Orthorhombic HfZr2Pt3Zn3 from first principles

HfZr2Pt3Zn3 was derived from ZrPtAl (P-62m) by replacing Al by Zn, then replacing 33.3% of the Zr by Hf in an ordered pattern.

Method
We optimised the atoms and lattice with plane-wave r2SCAN in our DFT code, keeping the symmetry. For comparison we relaxed it with the hybrid HSE06 (our DFT code), PBEsol (our DFT code) and the machine-learned potential PET-OMat-S.

Computing times, on virtual CPUs of a shared AMD EPYC server
Method | k-points | One run
r2SCAN (our DFT code) | 5×5×9 | 1.7 min on 1 CPU
PBEsol (our DFT code) | 5×5×9 | 60 s on 1 CPU
TASK (VASP) | 5×5×9 | not given
rSCAN (VASP) | 5×5×9 | not given
HSE06 (our DFT code) | 5×5×9 | 83 s on 6 CPUs
PET-OMat-S | n/a | under 1 s on 1 CPU
One run is the wall time to compute the 9-atom cell from scratch, at fixed geometry with those k-points, plus any analysis of its bands, orbitals and charges, which differs between methods.

HSE06 tends to make a metal's bands too wide and its moments too large, so a GGA is often nearer to measurement. The density of states is a broadened average over interpolated bands, and can be 20% or more from the value at the Fermi level itself.

Structure
The crystal is orthorhombic (Amm2). Its primitive cell in extended XYZ format, in Å:
9
Lattice="7.1364 -0.0155 0 -3.5816 6.2035 0 0 0 3.5157" pbc="T T T"
Zn -0.949 1.643 1.758
Zn 1.902 0 1.758
Zn 2.604 4.541 1.758
Hf -2.163 3.746 0
Zr 0.719 6.193 0
Zr 1.413 2.458 0
Pt -3.572 6.187 0
Pt 3.577 2.075 1.758
Pt -0.03 4.127 1.758

Stability
At 0 K, r2SCAN finds no imaginary vibration at the zone centre.

Properties
Property | r2SCAN | HSE06 | PBEsol | PET-OMat-S
Formation energy (eV/atom) | −0.895 | −0.928 | −0.821 | −0.836
Volume per atom (Å³) | 17.27 | 17.35 | 16.92 | 17.55
Bulk modulus (GPa) | n/a | 159 | 164 | 145
Density of states within 0.4 eV of E_F (states/eV per atom) | 0.58 | 0.50 | 0.61 | n/a

It has no band gap in r2SCAN. It has none in HSE06 either.